Orthorhombic Ag2CuSnTe4 from first principles

Ag2CuSnTe4 was built from Ag2CuSnTe4 (I-42m) by rearranging the Cu and Ag atoms into a pattern of space group Ama2.

We optimised the atoms and lattice with plane-wave r2SCAN in VASP, keeping the symmetry. For comparison we relaxed it with PBEsol (VASP) and the machine-learned potential PET-OMat-S.

Computing times, on virtual CPUs of a shared Intel Xeon server
Method | k-points | One run
r2SCAN (VASP) | 5×5×4 | not given
r2SCAN (GPAW) | 5×5×4 | 31 min on 8 CPUs
PBEsol (VASP) | 5×5×4 | not given
PET-OMat-S | n/a | under 1 s on 1 CPU
One run is the wall time to compute the 16-atom cell from scratch, at fixed geometry with those k-points, plus any analysis of its bands, orbitals and charges, which differs between methods.

The density of states is a broadened average over interpolated bands, and can be 20% or more from the value at the Fermi level itself.

Orthorhombic, Ama2 (No. 40), with a = 8.867 Å, b = 8.935 Å, c = 12.463 Å
Ag 4b (3/4, 0.238, 0.2498), 4a (0, 0, 0.0052)
Cu 4a (0, 0, 0.4972)
Sn 4b (1/4, 0.254, 0.2501)
Te 4b (1/4, 0.003, 0.3888), 4b (1/4, 0.009, 0.8772), 8c (0.003, 0.235, 0.6158)

At 0 K, PET-OMat-S finds no imaginary vibration at the zone centre. In r2SCAN another ordering, of space group C2, lies 8 meV/atom lower.

Formation energy (eV/atom): r2SCAN gives −0.149, PBEsol gives −0.069, PET-OMat-S gives −0.133
Volume per atom (Å³): r2SCAN gives 30.86, PBEsol gives 29.90, PET-OMat-S gives 31.67
Bulk modulus (GPa): PET-OMat-S gives 41
Density of states within 0.4 eV of E_F (states/eV per atom): r2SCAN gives 0.46, PBEsol gives 0.43

It has no band gap in r2SCAN.